Crystal record: Hf4IrAuSi4 (P4/m)

Hf4IrAuSi4 was built from Hf2IrSi2 (P4/mbm) by replacing 50% of the Ir by Au in an ordered pattern.

Structure relaxed by r2SCAN in the program VASP. Also run on that structure: the hybrid HSE06 (VASP). Relaxed separately: PBEsol (VASP) and the machine-learned potential MACE-MPA-0.

Computing times, on virtual CPUs of a shared Intel Xeon server
Method | k-points | One run
r2SCAN (VASP) | 6×6×8 | not given
PBEsol (VASP) | 6×6×8 | not given
TPSS (Quantum ESPRESSO) | 6×6×8 | 6 min on 16 CPUs
rMS-RPBEl (VASP) | 6×6×8 | not given
HSE06 (VASP) | 6×6×8 | not given
MACE-MPA-0 | n/a | under 1 s on 1 CPU
One run is the wall time to compute the 10-atom cell from scratch, at fixed geometry with those k-points, plus any analysis of its bands, orbitals and charges, which differs between methods. HSE06 (VASP) takes its exact exchange from every second k-point along each axis.

Optical values are for the mean permittivity over polarisations, from direct transitions, broadened by 0.1 eV or more, and lack excitons, local fields and phonons. They have a k-mesh of their own (10×10×14), which can leave them a few per cent off. Free electrons have Gaussian fillings of 0.2 eV here, and an assumed damping of 0.1 eV. In tests on known metals, the reflectance of orange or red light was typically 5 points off, but up to 30 in coloured ones such as copper and gold. In tests on known crystals, the index and extinction at 193 nm were typically 0.1 off, and at times 0.6. HSE06 tends to make a metal's bands too wide and its moments too large, so a GGA is often nearer to measurement. The density of states is a broadened average over interpolated bands, and can be 20% or more from the value at the Fermi level itself.

Property | Method and value
Formation energy (eV/atom) | r2SCAN gives −0.839, PBEsol gives −0.871, MACE-MPA-0 gives −0.783
Volume per atom (Å³) | r2SCAN gives 16.43, PBEsol gives 16.24, MACE-MPA-0 gives 16.48
Reflectance at 589 nm (%) | r2SCAN gives 49.2, PBEsol gives 48.6
Refractive index at 589 nm | r2SCAN gives 3.54, PBEsol gives 3.70
Extinction coefficient at 193 nm | r2SCAN gives 2.36, PBEsol gives 2.57
Bulk modulus (GPa) | MACE-MPA-0 gives 157
Density of states within 0.4 eV of E_F (states/eV per atom) | r2SCAN gives 0.38, HSE06 gives 0.31, PBEsol gives 0.41

It has no band gap in r2SCAN, and the states at the Fermi level are mainly Hf d and Ir d. It has none in HSE06 either.

At 0 K, MACE-MPA-0 finds no imaginary vibration in a supercell of 80 atoms. Its r2SCAN energy of mixing from Hf2IrSi2 and Hf2AuSi2 in the P4/mbm structure is +15 meV/atom.

Tetragonal, P4/m (No. 83), with a = 6.382 Å, c = 4.036 Å
Si 4k (0.137, 0.380, 1/2)
Hf 4j (0.330, 0.173, 0)
Au 1b (0, 0, 1/2)
Ir 1d (1/2, 1/2, 1/2)